Crystal record: Gd3Mn2C6 (P63/m)

The starting structure is Materials Project mp-28826.

Method
VASP relaxed the atoms and the lattice in PBE+U, with PBE PAW potentials (C, Mn_pv, Gd), a 520 eV cutoff, Gaussian smearing of 0.1 eV, U = 6 eV on Gd f and 4×4×5 k-points along the computed cell's own vectors. The spins are collinear and spin–orbit coupling is left out, so no moment has an orbital part. An atom's moment is the part within a sphere round it, so the atoms' moments needn't add up to the cell's. In a test, such moments on V to Ni lay typically 0.2 to 0.4 μB from measured ordered moments. In a test, a search of spin orders like the one below ended with antiparallel spins for three in four known antiferromagnets, and with parallel ones for seven in eight ferromagnets.

Computing times, on virtual CPUs of a shared server
Method | k-points | Work | Runs | Total CPU time
PBE+U (VASP) | 4×4×5 | 1 cell of 22 atoms, relaxed | 5 | 14 h
A total includes any relaxation, mostly from another method's geometry, and further runs for band edges, spin states, other properties or references, whose cells and meshes can differ.

The PBE+U formation energy is against the pure elements, each relaxed by the same method, and has no fitted corrections. In a test on known compounds, such values lay typically 0.05 eV per atom from measured enthalpies, and over 0.18 in one case of ten. It doesn't show whether the crystal is stable against other compounds.

Structure
The crystal is hexagonal, P63/m (No. 176), with a = 8.160 Å, c = 5.051 Å. These and the sites are of the conventional cell, and the computed one has 22 atoms.

Element | Site | Position | Spin moment in PBE+U (μB)
C | 6h | 0.0384, 0.2273, 1/4 | 0.02
C | 6h | 0.1374, 0.4205, 1/4 | 0.01
Mn | 2b | 0, 0, 0 | −1.98
Mn | 2c | 1/3, 2/3, 1/4 | −1.17
Gd | 6h | 0.3819, 0.3142, 1/4 | 6.91

Results
Property | Method and value
Net spin moment of the 22-atom cell | PBE+U gives 37.31 μB
Formation energy | PBE+U gives −0.231 eV/atom
Volume | PBE+U gives 13.24 Å³ per atom

In PBE+U the state given has antiparallel spins that don't cancel, and no gap or one of under 0.1 eV. Its spins started with sizes of 4 μB on Mn and 7 μB on Gd. The crystal was first relaxed from a start with the spin of Gd opposed to those of the 3d metals, and two other patterns of signs were then tried at that geometry. The first state is the one given. The nearest other had parallel spins, with a net moment of 46.82 μB for this cell, and lay 19 meV per atom of Gd or Mn above it. An order that wasn't tried may lie lower. The relaxation kept the symmetry of the atoms and their starting spins. Any distortions of under 0.02 Å were then averaged out.

Experiment
The measured lattice constant a is 8.15 Å (Kahnert et al., 1993), while PBE+U gives 8.160 Å. The measured lattice constant c is 5.0493 Å (Kahnert et al., 1993), while PBE+U gives 5.051 Å.